Orthorhombic TaNiB2 from first principles

The starting structure is Materials Project mp-22709.

VASP relaxed the atoms and the lattice in PBE, with PBE PAW potentials (B, Ni_pv, Ta_pv), a 520 eV cutoff, Gaussian smearing of 0.1 eV and 5×9×3 k-points along the computed cell's own vectors. The spins are collinear and spin–orbit coupling is left out, so no moment has an orbital part. An atom's moment is the part within a sphere round it, so the atoms' moments needn't add up to the cell's.

Computing times, on virtual CPUs of a shared Intel Xeon server
Method | k-points | Work | Runs | Total CPU time
PBE (VASP) | 5×9×3 | 1 cell of 16 atoms, relaxed | 4 | 54 min
A total includes any relaxation, mostly from another method's geometry, and further runs for band edges, spin states, other properties or references, whose cells and meshes can differ.

The PBE formation energy is against the pure elements, each relaxed by the same method, and has no fitted corrections. In a test on known compounds, such values lay typically 0.05 eV per atom from measured enthalpies, and over 0.18 in one case of ten. It doesn't show whether the crystal is stable against other compounds.

The crystal is orthorhombic, Pnma (No. 62), with a = 6.039 Å, b = 3.116 Å, c = 8.180 Å. These and the sites are of the conventional cell, and the computed one has 16 atoms.

Element | Site | Position | Spin moment in PBE (μB)
B | 4c | 0.1726, 1/4, 0.1675 | 0.00
B | 4c | 0.2422, 1/4, 0.5758 | 0.00
Ni | 4c | 0.0018, 1/4, 0.3837 | 0.00
Ta | 4c | 0.1321, 1/4, 0.8675 | 0.00

Net spin moment of the 16-atom cell: PBE gives 0.00 μB
Formation energy: PBE gives −0.635 eV/atom
Volume: PBE gives 9.62 Å³ per atom

In PBE the state given has no atom with a moment of 0.1 μB or more, and no gap or one of under 0.1 eV. Its spins started with sizes of 1.5 μB on Ni. The crystal was first relaxed from a start with parallel spins, and two other patterns of signs were then tried at that geometry. Both ended with much the same moments as the first. An order that wasn't tried may lie lower. The relaxation kept the symmetry of the atoms and their starting spins. Any distortions of under 0.02 Å were then averaged out.

The measured lattice constant a is 6.041 Å (Crystallography Open Database entry 1510787, 1978), while PBE gives 6.039 Å. The measured lattice constant b is 3.104 Å (Crystallography Open Database entry 1510787, 1978), while PBE gives 3.116 Å. The measured lattice constant c is 8.171 Å (Crystallography Open Database entry 1510787, 1978), while PBE gives 8.180 Å.